HfWS4 (C2/m)

This crystal was built from HfZrS4 (C2/m; itself made from HfS2 by substitution) by replacing Zr by W.

Structure relaxed by rev-vdW-DF2 in the program VASP.

Computing times, on virtual CPUs of a shared server
Method | k-points | One run
rev-vdW-DF2 (VASP) | 11×7×11 | 2.4 min on 8 CPUs
One run is the wall time to compute the 6-atom cell from scratch, at fixed geometry with those k-points, plus any analysis of its bands, orbitals and charges, which differs between methods.

A machine-learned potential finds that this structure, once disturbed, distorts and gains at least 47 meV per atom. The density of states is a broadened average over interpolated bands, and can be 20% or more from the value at the Fermi level itself. The formation energy's elemental references include the S8 molecule.

Method | Formation energy (eV/atom) | Volume per atom (Å³) | Density of states at E_F (states/eV per atom)
rev-vdW-DF2 | −1.126 | 19.46 | 0.50

It has no band gap in rev-vdW-DF2, and the states at the Fermi level are mainly W d and S p.

data_HfWS4
_symmetry_space_group_name_H-M 'C2/m'
_symmetry_Int_Tables_number 12
_cell_length_a 13.058
_cell_length_b 3.384
_cell_length_c 5.896
_cell_angle_alpha 90
_cell_angle_beta 116.32
_cell_angle_gamma 90
loop_
_atom_site_label
_atom_site_fract_x
_atom_site_fract_y
_atom_site_fract_z
S1 0.1313 0 0.8064
S2 0.6291 0 0.2839
W1 0 0 0
Hf1 0 0.5 0.5